Relaxed structures: BiFeO3

A uniaxial stress strained BiFeO3 along [100]. Positive strain is tensile. The atoms and the rest of the lattice relaxed, so that the only stress is the imposed one.

BiFeO3 (P4mm), -1.5% uniaxial strain along [100], spin-polarized, relaxed in r2SCAN+rVV10 (VASP):
{"group": "Pmm2", "cell": {"a": 3.657, "b": 3.731, "c": 4.728}, "sites": [["Bi", "1a", 0, 0, 0.0019], ["Fe", "1d", 0.5, 0.5, 0.5673], ["O", "1b", 0, 0.5, 0.7133], ["O", "1c", 0.5, 0, 0.7069], ["O", "1d", 0.5, 0.5, 0.1791]]}

BiFeO3 (P4mm), -1.5% uniaxial strain along [100], spin-polarized, relaxed in rev-vdW-DF2 (VASP):
{"group": "Pmm2", "cell": {"a": 3.659, "b": 3.732, "c": 4.782}, "sites": [["Bi", "1b", 0, 0.5, 0.0039], ["Fe", "1c", 0.5, 0, 0.5684], ["O", "1a", 0, 0, 0.7111], ["O", "1c", 0.5, 0, 0.1803], ["O", "1d", 0.5, 0.5, 0.7048]]}

BiFeO3 (P4mm), +1.5% uniaxial strain along [100], spin-polarized, relaxed in r2SCAN+rVV10 (VASP):
{"group": "Pmm2", "cell": {"a": 3.696, "b": 3.769, "c": 4.662}, "sites": [["Bi", "1a", 0, 0, 0.9982], ["Fe", "1d", 0.5, 0.5, 0.4295], ["O", "1b", 0, 0.5, 0.2877], ["O", "1c", 0.5, 0, 0.2935], ["O", "1d", 0.5, 0.5, 0.8226]]}

BiFeO3 (P4mm), +1.5% uniaxial strain along [100], spin-polarized, relaxed in rev-vdW-DF2 (VASP):
{"group": "Pmm2", "cell": {"a": 3.698, "b": 3.77, "c": 4.72}, "sites": [["Bi", "1a", 0, 0, 0.9966], ["Fe", "1d", 0.5, 0.5, 0.4288], ["O", "1b", 0, 0.5, 0.2898], ["O", "1c", 0.5, 0, 0.2953], ["O", "1d", 0.5, 0.5, 0.821]]}

BiFeO3 (P4mm), +3% uniaxial strain along [100], spin-polarized, relaxed in r2SCAN+rVV10 (VASP):
{"group": "Pmm2", "cell": {"a": 3.681, "b": 3.824, "c": 4.63}, "sites": [["Bi", "1a", 0, 0, 0.9985], ["Fe", "1d", 0.5, 0.5, 0.428], ["O", "1b", 0, 0.5, 0.2855], ["O", "1c", 0.5, 0, 0.2963], ["O", "1d", 0.5, 0.5, 0.8232]]}

BiFeO3 (P4mm), +3% uniaxial strain along [100], spin-polarized, relaxed in rev-vdW-DF2 (VASP):
{"group": "Pmm2", "cell": {"a": 3.682, "b": 3.826, "c": 4.691}, "sites": [["Bi", "1a", 0, 0, 0.9971], ["Fe", "1d", 0.5, 0.5, 0.4275], ["O", "1b", 0, 0.5, 0.2876], ["O", "1c", 0.5, 0, 0.2978], ["O", "1d", 0.5, 0.5, 0.8215]]}

BiFeO3 (P4mm), +3% uniaxial strain along [100], other dimensions held, spin-polarized, relaxed in r2SCAN+rVV10 (VASP):
{"group": "Pmm2", "cell": {"a": 3.713, "b": 3.824, "c": 4.694}, "sites": [["Bi", "1a", 0, 0, 0.0035], ["Fe", "1d", 0.5, 0.5, 0.4291], ["O", "1b", 0, 0.5, 0.286], ["O", "1c", 0.5, 0, 0.2941], ["O", "1d", 0.5, 0.5, 0.8188]]}

BiFeO3 (P4mm), +3% uniaxial strain along [100], other dimensions held, spin-polarized, relaxed in rev-vdW-DF2 (VASP):
{"group": "Pmm2", "cell": {"a": 3.715, "b": 3.826, "c": 4.749}, "sites": [["Bi", "1a", 0, 0, 0.002], ["Fe", "1d", 0.5, 0.5, 0.4287], ["O", "1b", 0, 0.5, 0.2879], ["O", "1c", 0.5, 0, 0.2957], ["O", "1d", 0.5, 0.5, 0.8173]]}
